HfRuTiN3 (Imm2)

HfRuTiN3 was built from HfZrTiN3 (Imm2; itself made from HfN by substitution) by replacing Zr by Ru.

Method
The geometry is from PBEsol (VASP, 520 eV cutoff) under symmetry constraints. Values from the machine-learned potential SevenNet-0 follow a separate relaxation.

Computing times, on virtual CPUs of a shared server
Method | k-points | One run
PBEsol (VASP) | 11×11×11 | 3.2 min on 2 CPUs
r2SCAN (VASP) | 11×11×11 | 7 min on 2 CPUs
SevenNet-0 | n/a | under 1 s on 1 CPU
One run is the wall time to compute the 6-atom cell from scratch, at fixed geometry with those k-points, plus any analysis of its bands, orbitals and charges, which differs between methods.

The density of states is a broadened average over interpolated bands, and can be 20% or more from the value at the Fermi level itself.

Structure
The crystal is orthorhombic, Imm2 (No. 44), with a = 3.125 Å, b = 4.142 Å, c = 9.870 Å. Its sites are N 2b (1/2, 0, 0.458), 2b (1/2, 0, 0.158), 2b (0, 1/2, 0.342); Ti 2a (0, 0, 0.321); Ru 2a (0, 0, 0.713); Hf 2a (0, 0, 0.008).

Stability
At 0 K, SevenNet-0 finds no imaginary vibration in a supercell of 24 atoms.

Properties
Property | Method and value
Formation energy (eV/atom) | PBEsol gives −1.170, SevenNet-0 gives −1.072
Volume per atom (Å³) | PBEsol gives 10.64, SevenNet-0 gives 10.93
Bulk modulus (GPa) | SevenNet-0 gives 232
Density of states at E_F (states/eV per atom) | PBEsol gives 0.38

It has no band gap in PBEsol, and the states at the Fermi level are mainly Ru d and Ti d.